SmMnCu4Ga (Pnma)

The starting structure is that of GdCu5Sn (Pnma), with Gd replaced by Sm, the Cu on one of its sites replaced by Mn, and Sn replaced by Ga.

Method
VASP relaxed the atoms and the lattice in PBE, with PBE PAW potentials (Mn_pv, Cu, Ga_d, Sm_3), a 520 eV cutoff, Gaussian smearing of 0.1 eV and 3×5×3 k-points along the computed cell's own vectors. The spins are collinear and spin–orbit coupling is left out, so no moment has an orbital part. An atom's moment is the part within a sphere round it, so the atoms' moments needn't add up to the cell's. In a test, such moments on V to Ni lay typically 0.2 to 0.4 μB from measured ordered moments. In a test, a search of spin orders like the one below ended with antiparallel spins for three in four known antiferromagnets, and with parallel ones for seven in eight ferromagnets.

Computing times, on virtual CPUs of a shared Intel Xeon server
Method | k-points | Work | Runs | Total CPU time
PBE (VASP) | 3×5×3 | 1 cell of 28 atoms, relaxed | 6 | 5.8 h
A total includes any relaxation, mostly from another method's geometry, and further runs for band edges, spin states, other properties or references, whose cells and meshes can differ.

The 4f electrons of Sm are frozen in the core, as in Sm³⁺, so no computed moment includes theirs. By Hund's rules the free ion has 0.71 μB, from spin and orbit together, and a crystal's field can lower that. The PBE formation energy is against the pure elements, each relaxed by the same method, and has no fitted corrections. In a test on known compounds, such values lay typically 0.05 eV per atom from measured enthalpies, and over 0.18 in one case of ten. It doesn't show whether the crystal is stable against other compounds.

Structure
The crystal is orthorhombic (Pnma). Its 28-atom cell in POSCAR format:
SmMnCu4Ga
1.0
8.2219 0 0
0 5.1012 0
0 0 10.3856
Mn Cu Ga Sm
4 16 4 4
Direct
0.324 0.25 0.2525
0.676 0.75 0.7475
0.176 0.75 0.7525
0.824 0.25 0.2475
0.0699 0.9939 0.3085
0.9301 0.0061 0.6915
0.4301 0.0061 0.8085
0.9301 0.4939 0.6915
0.5699 0.9939 0.1915
0.0699 0.5061 0.3085
0.5699 0.5061 0.1915
0.4301 0.4939 0.8085
0.4112 0.25 0.0171
0.5888 0.75 0.9829
0.0888 0.75 0.5171
0.9112 0.25 0.4829
0.0693 0.25 0.0948
0.9307 0.75 0.9052
0.4307 0.75 0.5948
0.5693 0.25 0.4052
0.1467 0.25 0.8584
0.8533 0.75 0.1416
0.3533 0.75 0.3584
0.6467 0.25 0.6416
0.2597 0.25 0.5625
0.7403 0.75 0.4375
0.2403 0.75 0.0625
0.7597 0.25 0.9375

Spin moments in μB, without the 4f electrons of Sm, in the same order of atoms:
PBE: 3.48 −3.48 −3.48 3.48 0.06 −0.06 −0.06 −0.06 0.06 0.06 0.06 −0.06 0.03 −0.03 −0.03 0.03 0.04 −0.04 −0.04 0.04 0.04 −0.04 −0.04 0.04 0.02 −0.02 −0.02 0.02

Results
Property | Method and value
Net spin moment of the 28-atom cell, without the 4f electrons of Sm | PBE gives 0.00 μB
Formation energy | PBE gives −0.163 eV/atom
Volume | PBE gives 15.56 Å³ per atom

In PBE the state given has antiparallel spins that cancel, and no gap or one of under 0.1 eV. Its spins started with sizes of 4 μB on Mn. The crystal was first relaxed from a start with parallel spins, and two other patterns of signs were then tried at that geometry. The lower lay 22 meV per atom of Mn below the first state, so it was relaxed in its turn and is the one given. The first had parallel spins, with a net moment of 14.83 μB for this cell. An order that wasn't tried may lie lower. The relaxation kept the symmetry of the atoms and their starting spins. Any distortions of under 0.02 Å were then averaged out.